Computed properties of TiPt3Al2 (P-3m1)

TiPt3Al2 was built from TiNi3Al2 (P-3m1; itself made from NiAl by substitution) by replacing Ni by Pt.

Structure relaxed by PBEsol in the program VASP. Relaxed separately: the machine-learned potential PET-OMat-S.

Computing times, on virtual CPUs of a shared server
Method | k-points | One run
PBEsol (VASP) | 11×11×8 | not given
r2SCAN (Quantum ESPRESSO) | 11×11×8 | 8 min on 8 CPUs
PET-OMat-S | n/a | under 1 s on 1 CPU
One run is the wall time to compute the 6-atom cell from scratch, at fixed geometry with those k-points, plus any analysis of its bands, orbitals and charges, which differs between methods.

The density of states is a broadened average over interpolated bands, and can be 20% or more from the value at the Fermi level itself.

The crystal is trigonal, P-3m1 (No. 164), with a = 4.294 Å, c = 5.567 Å. Its sites are Al 2d (1/3, 2/3, 0.205); Ti 1b (0, 0, 1/2); Pt 2d (2/3, 1/3, 0.267), 1a (0, 0, 0).

Property | Method and value
Formation energy (eV/atom) | PBEsol gives −0.953, PET-OMat-S gives −0.949
Volume per atom (Å³) | PBEsol gives 14.82, PET-OMat-S gives 15.26
Bulk modulus (GPa) | PET-OMat-S gives 176
Density of states at E_F (states/eV per atom) | PBEsol gives 0.54

It has no band gap in PBEsol, and the states at the Fermi level are mainly Ti d and Pt d.

At 0 K, PET-OMat-S finds no imaginary vibration in a supercell of 48 atoms.